MgAg5VO6 (P-31c)

The starting structure is that of Ag5HgSbO6 (P-31c), with Sb replaced by V, and Hg replaced by Mg.

Method
VASP relaxed the atoms and the lattice in PBE+U, with PBE PAW potentials (O, Mg, V_pv, Ag), a 520 eV cutoff, Gaussian smearing of 0.05 eV, U = 3.25 eV on V d and 5×5×2 k-points along the computed cell's own vectors. r2SCAN was run once at that geometry, with no U, from the same starting spins. The spins are collinear and spin–orbit coupling is left out, so no moment has an orbital part. An atom's moment is the part within a sphere round it, so the atoms' moments needn't add up to the cell's.

Computing times, on virtual CPUs of a shared Intel Xeon server
Method | k-points | Work | Runs | Total CPU time
PBE+U (VASP) | 5×5×2 | 1 cell of 26 atoms, relaxed | 3 | 65 min
r2SCAN (VASP) | 5×5×2 | 1 cell of 26 atoms, fixed geometry | 1 | 58 min
A total includes any relaxation, mostly from another method's geometry, and further runs for band edges, spin states, other properties or references, whose cells and meshes can differ.

The PBE+U formation energy is against the pure elements, each relaxed by the same method but with no U on V. It includes the fitted corrections of Wang et al. (2021) that the Materials Project uses: −0.687 eV for each O and −1.700 eV for each V. In a test on known compounds, such values lay typically 0.05 eV per atom from measured enthalpies, and over 0.18 in one case of ten. It doesn't show whether the crystal is stable against other compounds.

Structure
The crystal is trigonal (P-31c). Its 26-atom cell in extended XYZ format, in Å:
26
Lattice="5.611 0 0 -2.8055 4.8593 0 0 0 12.5301" pbc="T T T"
O 1.582 2.984 10.483
O -1.012 1.998 10.483
O -0.569 4.737 10.483
O 4.387 1.875 4.218
O 2.236 0.122 4.218
O 1.793 2.862 4.218
O 1.224 1.875 2.047
O 3.818 2.862 2.047
O 3.375 0.122 2.047
O -1.582 2.984 8.312
O 0.569 4.737 8.312
O 1.012 1.998 8.312
Mg 2.805 1.62 9.398
Mg 0 3.24 3.133
V 0 3.24 9.398
V 2.805 1.62 3.133
Ag 0 0 11.08
Ag 0 0 4.815
Ag 0 0 1.45
Ag 0 0 7.715
Ag 1.403 2.43 0
Ag -1.403 2.43 0
Ag 2.805 0 0
Ag -1.403 2.43 6.265
Ag 2.805 0 6.265
Ag 1.403 2.43 6.265

Spin moments in μB, in the same order of atoms:
PBE+U: 0.00 0.00 0.00 0.00 0.00 0.00 0.00 0.00 0.00 0.00 0.00 0.00 0.00 0.00 0.00 0.00 0.00 0.00 0.00 0.00 0.00 0.00 0.00 0.00 0.00 0.00
r2SCAN: 0.00 0.00 0.00 0.00 0.00 0.00 0.00 0.00 0.00 0.00 0.00 0.00 0.00 0.00 0.00 0.00 0.00 0.00 0.00 0.00 0.00 0.00 0.00 0.00 0.00 0.00

Results
Net spin moment of the 26-atom cell: PBE+U gives 0.00 μB, r2SCAN gives 0.00 μB
Formation energy: PBE+U gives −1.262 eV/atom
Volume: PBE+U gives 13.14 Å³ per atom

In PBE+U the state given has no atom with a moment of 0.1 μB or more, and a gap at the computed k-points. Its spins started with sizes of 3 μB on V. The crystal was first relaxed from a start with parallel spins, and one other pattern of signs was then tried at that geometry. That ended with much the same moments as the first. An order that wasn't tried may lie lower. The relaxation kept the symmetry of the atoms and their starting spins. Any distortions of under 0.02 Å were then averaged out.